Relaxed structures: HgZnSe2

In HgZnSe2, one Hg atom in 10 was replaced by Cu, In or Bi. All runs used one cell of 40 atoms, in which the atoms and the lattice relaxed.

HgZnSe2 (I-42d), relaxed in r2SCAN+SOC:
{"group": "I-42d", "cell": {"a": 5.929, "c": 11.7}, "sites": [["Hg", "4a", 0, 0, 0], ["Se", "8d", 0.2199, 0.75, 0.625], ["Zn", "4b", 0, 0, 0.5]]}

Cu substituting for Hg in HgZnSe2 (I-42d), 1 in 10, relaxed in r2SCAN:
{"group": "I-4", "cell": {"a": 13.214, "c": 11.613}, "sites": [["Cu", "2a", 0, 0, 0], ["Hg", "2c", 0, 0.5, 0.25], ["Hg", "8g", 0.0976, 0.6991, 0.5012], ["Hg", "8g", 0.1019, 0.1936, 0.757], ["Se", "8g", 0.0365, 0.3555, 0.8753], ["Se", "8g", 0.0384, 0.8493, 0.1115], ["Se", "8g", 0.0555, 0.8626, 0.6266], ["Se", "8g", 0.0646, 0.3423, 0.3723], ["Se", "8g", 0.24, 0.7544, 0.8742], ["Zn", "2b", 0, 0, 0.5], ["Zn", "2d", 0, 0.5, 0.75], ["Zn", "8g", 0.0984, 0.1975, 0.2445], ["Zn", "8g", 0.1007, 0.7033, 0.0018]]}

Cu substituting for Hg in HgZnSe2 (I-42d), 1 in 10, relaxed in PBEsol:
{"group": "I-4", "cell": {"a": 13.101, "c": 11.57}, "sites": [["Cu", "2a", 0, 0, 0], ["Hg", "2c", 0, 0.5, 0.25], ["Hg", "8g", 0.0978, 0.6989, 0.5008], ["Hg", "8g", 0.1019, 0.1939, 0.7563], ["Se", "8g", 0.0368, 0.3552, 0.8754], ["Se", "8g", 0.0386, 0.8506, 0.1117], ["Se", "8g", 0.0554, 0.862, 0.6263], ["Se", "8g", 0.0644, 0.3426, 0.3726], ["Se", "8g", 0.2402, 0.7546, 0.8741], ["Zn", "2b", 0, 0, 0.5], ["Zn", "2d", 0, 0.5, 0.75], ["Zn", "8g", 0.0977, 0.1975, 0.2448], ["Zn", "8g", 0.1006, 0.704, 0.0022]]}

Cu substituting for Hg in HgZnSe2 (I-42d), 1 in 10, relaxed in r2SCAN+SOC:
{"group": "I-4", "cell": {"a": 13.181, "c": 11.615}, "sites": [["Cu", "2a", 0, 0, 0], ["Hg", "2c", 0, 0.5, 0.25], ["Hg", "8g", 0.0978, 0.6992, 0.501], ["Hg", "8g", 0.1019, 0.1938, 0.7567], ["Se", "8g", 0.0371, 0.3553, 0.8753], ["Se", "8g", 0.0388, 0.8495, 0.1121], ["Se", "8g", 0.0553, 0.862, 0.6265], ["Se", "8g", 0.064, 0.3426, 0.3726], ["Se", "8g", 0.2403, 0.7543, 0.8742], ["Zn", "2b", 0, 0, 0.5], ["Zn", "2d", 0, 0.5, 0.75], ["Zn", "8g", 0.0982, 0.1977, 0.2447], ["Zn", "8g", 0.1006, 0.7034, 0.0019]]}

Cu substituting for Hg in HgZnSe2 (I-42d), 1 in 10, relaxed in HSE06:
{"group": "I-4", "cell": {"a": 13.228, "c": 11.701}, "sites": [["Cu", "2a", 0, 0, 0], ["Hg", "2c", 0, 0.5, 0.25], ["Hg", "8g", 0.0985, 0.6994, 0.5008], ["Hg", "8g", 0.1016, 0.1941, 0.756], ["Se", "8g", 0.0381, 0.3549, 0.8752], ["Se", "8g", 0.04, 0.8494, 0.1136], ["Se", "8g", 0.0552, 0.8612, 0.6263], ["Se", "8g", 0.0627, 0.3433, 0.3731], ["Se", "8g", 0.2407, 0.7541, 0.8741], ["Zn", "2b", 0, 0, 0.5], ["Zn", "2d", 0, 0.5, 0.75], ["Zn", "8g", 0.0979, 0.1981, 0.2452], ["Zn", "8g", 0.1002, 0.7034, 0.002]]}

In substituting for Hg in HgZnSe2 (I-42d), 1 in 10, relaxed in r2SCAN:
{"group": "I-4", "cell": {"a": 13.324, "c": 11.757}, "sites": [["Hg", "2c", 0, 0.5, 0.25], ["Hg", "8g", 0.097, 0.6992, 0.499], ["Hg", "8g", 0.0977, 0.2049, 0.7472], ["In", "2a", 0, 0, 0], ["Se", "8g", 0.0366, 0.3573, 0.8766], ["Se", "8g", 0.0436, 0.8408, 0.124], ["Se", "8g", 0.0563, 0.8626, 0.6241], ["Se", "8g", 0.0651, 0.3436, 0.3731], ["Se", "8g", 0.2389, 0.7565, 0.8753], ["Zn", "2b", 0, 0, 0.5], ["Zn", "2d", 0, 0.5, 0.75], ["Zn", "8g", 0.1014, 0.7004, 0.9988], ["Zn", "8g", 0.1023, 0.1989, 0.2504]]}

In substituting for Hg in HgZnSe2 (I-42d), 1 in 10, relaxed in PBEsol:
{"group": "I-4", "cell": {"a": 13.217, "c": 11.702}, "sites": [["Hg", "2c", 0, 0.5, 0.25], ["Hg", "8g", 0.0975, 0.6995, 0.4989], ["Hg", "8g", 0.0977, 0.2038, 0.7484], ["In", "2a", 0, 0, 0], ["Se", "8g", 0.0375, 0.3571, 0.8764], ["Se", "8g", 0.0439, 0.8399, 0.1245], ["Se", "8g", 0.056, 0.8621, 0.6242], ["Se", "8g", 0.0642, 0.3439, 0.3734], ["Se", "8g", 0.2394, 0.7559, 0.8749], ["Zn", "2b", 0, 0, 0.5], ["Zn", "2d", 0, 0.5, 0.75], ["Zn", "8g", 0.1014, 0.6999, 0.9984], ["Zn", "8g", 0.1024, 0.1992, 0.2506]]}

In substituting for Hg in HgZnSe2 (I-42d), 1 in 10, relaxed in r2SCAN+SOC:
{"group": "I-4", "cell": {"a": 13.294, "c": 11.751}, "sites": [["Hg", "2c", 0, 0.5, 0.25], ["Hg", "8g", 0.0973, 0.6993, 0.499], ["Hg", "8g", 0.0976, 0.2047, 0.7474], ["In", "2a", 0, 0, 0], ["Se", "8g", 0.0373, 0.3571, 0.8765], ["Se", "8g", 0.0439, 0.8407, 0.1243], ["Se", "8g", 0.0561, 0.8621, 0.6242], ["Se", "8g", 0.0643, 0.3439, 0.3733], ["Se", "8g", 0.2393, 0.7562, 0.8752], ["Zn", "2b", 0, 0, 0.5], ["Zn", "2d", 0, 0.5, 0.75], ["Zn", "8g", 0.1013, 0.7001, 0.9987], ["Zn", "8g", 0.1024, 0.1992, 0.2506]]}

In substituting for Hg in HgZnSe2 (I-42d), 1 in 10, relaxed in HSE06:
{"group": "I-4", "cell": {"a": 13.34, "c": 11.809}, "sites": [["Hg", "2c", 0, 0.5, 0.25], ["Hg", "8g", 0.0977, 0.2041, 0.7481], ["Hg", "8g", 0.0978, 0.6998, 0.4988], ["In", "2a", 0, 0, 0], ["Se", "8g", 0.0382, 0.3567, 0.8763], ["Se", "8g", 0.0441, 0.8409, 0.1244], ["Se", "8g", 0.0556, 0.8617, 0.6245], ["Se", "8g", 0.0635, 0.3443, 0.3735], ["Se", "8g", 0.2394, 0.7555, 0.8748], ["Zn", "2b", 0, 0, 0.5], ["Zn", "2d", 0, 0.5, 0.75], ["Zn", "8g", 0.1009, 0.6998, 0.9985], ["Zn", "8g", 0.1024, 0.1993, 0.2507]]}

Bi substituting for Hg in HgZnSe2 (I-42d), 1 in 10, relaxed in r2SCAN:
{"group": "I-4", "cell": {"a": 13.404, "c": 11.763}, "sites": [["Bi", "2a", 0, 0, 0], ["Hg", "2c", 0, 0.5, 0.25], ["Hg", "8g", 0.0968, 0.2072, 0.7437], ["Hg", "8g", 0.1002, 0.7005, 0.4997], ["Se", "8g", 0.0373, 0.3576, 0.8759], ["Se", "8g", 0.0472, 0.8298, 0.133], ["Se", "8g", 0.057, 0.8633, 0.6242], ["Se", "8g", 0.062, 0.3441, 0.3754], ["Se", "8g", 0.2368, 0.757, 0.8756], ["Zn", "2b", 0, 0, 0.5], ["Zn", "2d", 0, 0.5, 0.75], ["Zn", "8g", 0.1009, 0.6968, 0.9983], ["Zn", "8g", 0.1027, 0.2016, 0.2533]]}

Bi substituting for Hg in HgZnSe2 (I-42d), 1 in 10, relaxed in PBEsol:
{"group": "I-4", "cell": {"a": 13.291, "c": 11.712}, "sites": [["Bi", "2a", 0, 0, 0], ["Hg", "2c", 0, 0.5, 0.25], ["Hg", "8g", 0.0969, 0.2059, 0.7455], ["Hg", "8g", 0.1002, 0.7007, 0.4996], ["Se", "8g", 0.0381, 0.3574, 0.8759], ["Se", "8g", 0.0473, 0.8291, 0.1332], ["Se", "8g", 0.0566, 0.8627, 0.6243], ["Se", "8g", 0.0614, 0.3444, 0.3753], ["Se", "8g", 0.2377, 0.7562, 0.8753], ["Zn", "2b", 0, 0, 0.5], ["Zn", "2d", 0, 0.5, 0.75], ["Zn", "8g", 0.101, 0.6964, 0.9977], ["Zn", "8g", 0.1032, 0.2016, 0.2533]]}

Bi substituting for Hg in HgZnSe2 (I-42d), 1 in 10, relaxed in r2SCAN+SOC:
{"group": "I-4", "cell": {"a": 13.372, "c": 11.714}, "sites": [["Bi", "2a", 0, 0, 0], ["Hg", "2c", 0, 0.5, 0.25], ["Hg", "8g", 0.0987, 0.2033, 0.7456], ["Hg", "8g", 0.1032, 0.7019, 0.4991], ["Se", "8g", 0.0396, 0.3565, 0.8742], ["Se", "8g", 0.0488, 0.8243, 0.1356], ["Se", "8g", 0.0568, 0.8628, 0.6249], ["Se", "8g", 0.0587, 0.3449, 0.3778], ["Se", "8g", 0.2351, 0.7567, 0.8752], ["Zn", "2b", 0, 0, 0.5], ["Zn", "2d", 0, 0.5, 0.75], ["Zn", "8g", 0.0991, 0.695, 0.9981], ["Zn", "8g", 0.1009, 0.203, 0.2538]]}

Bi substituting for Hg in HgZnSe2 (I-42d), 1 in 10, relaxed in HSE06:
{"group": "I-4", "cell": {"a": 13.402, "c": 11.849}, "sites": [["Bi", "2a", 0, 0, 0], ["Hg", "2c", 0, 0.5, 0.25], ["Hg", "8g", 0.0983, 0.2061, 0.7438], ["Hg", "8g", 0.1004, 0.7005, 0.4996], ["Se", "8g", 0.0391, 0.3567, 0.8754], ["Se", "8g", 0.0473, 0.831, 0.1335], ["Se", "8g", 0.0565, 0.8617, 0.6237], ["Se", "8g", 0.0604, 0.3449, 0.3765], ["Se", "8g", 0.2375, 0.7574, 0.8764], ["Zn", "2b", 0, 0, 0.5], ["Zn", "2d", 0, 0.5, 0.75], ["Zn", "8g", 0.0999, 0.697, 0.9984], ["Zn", "8g", 0.1026, 0.2019, 0.2542]]}
